Relaxed structures: SnSb2Te4

One point defect at a time was put into a sheet of SnSb2Te4: Sn vacancy; Te-on-Sn antisite; Te vacancy (6-fold site). The perfect cell has 28 atoms. Its lattice was held, and the atoms relaxed.

A neutral Sn vacancy in a sheet of SnSb2Te4, 28-atom cell, relaxed in PBEsol:
27
Lattice="8.5806 0 0 -4.2903 7.431 0 0 0 24.227" pbc="T T F"
Te 0 0 6.698
Te -2.066 3.761 6.787
Te 2.066 3.761 6.787
Te 0 7.339 6.787
Sb 2.146 1.239 8.344
Sb 6.435 1.239 8.344
Sb 4.29 4.953 8.344
Sb 0 4.954 8.67
Te 4.29 2.477 10.281
Te 0 2.365 10.372
Te -2.242 6.248 10.372
Te 2.242 6.248 10.372
Sn 4.29 0 12.114
Sn -2.145 3.716 12.114
Sn 2.145 3.716 12.114
Te 2.048 1.183 13.855
Te 6.532 1.183 13.855
Te 0 4.954 13.946
Te 4.29 5.066 13.855
Sb 4.29 2.477 15.557
Sb 0 2.478 15.883
Sb -2.145 6.192 15.883
Sb 2.145 6.192 15.883
Te 4.29 0.092 17.44
Te 2.225 3.67 17.44
Te 6.356 3.67 17.44
Te 0 0 17.529

A neutral Te-on-Sn antisite in a sheet of SnSb2Te4, 28-atom cell, relaxed in PBEsol:
28
Lattice="8.5806 0 0 -4.2903 7.431 0 0 0 24.227" pbc="T T F"
Te -0.015 0.072 6.618
Te 4.275 0.215 6.567
Te -2.18 3.842 6.619
Te 2.15 3.842 6.619
Sb 2.151 1.331 8.242
Sb 6.399 1.331 8.242
Sb -0.015 4.984 8.268
Sb 4.275 5.042 8.285
Te -0.015 2.696 10.127
Te 4.275 2.517 10.239
Te -2.184 6.273 10.279
Te 2.153 6.273 10.279
Sn 4.275 0.005 12.128
Te 8.565 0.005 12.128
Sn 2.13 3.721 12.128
Sn 6.42 3.721 12.128
Te 2.107 1.168 13.977
Te 6.444 1.168 13.977
Te -0.015 4.925 14.018
Te 4.275 4.746 14.129
Sb -0.015 2.4 15.972
Sb 4.275 2.457 15.988
Sb -2.139 6.111 16.014
Sb 2.109 6.111 16.014
Te 2.11 3.6 17.637
Te 6.44 3.6 17.637
Te 4.275 7.37 17.638
Te -0.015 7.226 17.689

A neutral Te vacancy (6-fold site) in a sheet of SnSb2Te4, 28-atom cell, relaxed in PBEsol:
27
Lattice="8.5806 0 0 -4.2903 7.431 0 0 0 24.227" pbc="T T F"
Te -2.145 3.716 6.661
Te 2.145 3.735 6.664
Te 0.017 7.421 6.664
Te 4.273 7.421 6.664
Sb 2.145 1.239 8.286
Sb 6.435 1.253 8.318
Sb -0.013 4.947 8.318
Sb 4.303 4.947 8.318
Te 0 2.477 10.25
Te 4.29 2.477 10.25
Te -2.145 6.193 10.25
Te 2.145 6.193 10.437
Sn -2.145 3.716 12.135
Sn 0.058 0.033 12.173
Sn 4.233 0.033 12.173
Sn 2.145 3.649 12.173
Te 6.435 1.223 13.978
Te 0.013 4.962 13.978
Te 4.277 4.962 13.978
Sb 0.137 2.398 15.836
Sb 4.153 2.398 15.836
Sb -2.145 6.351 15.836
Sb 2.145 6.193 15.934
Te -2.145 3.716 17.298
Te 0.018 0.01 17.573
Te 4.273 0.01 17.573
Te 2.145 3.695 17.573
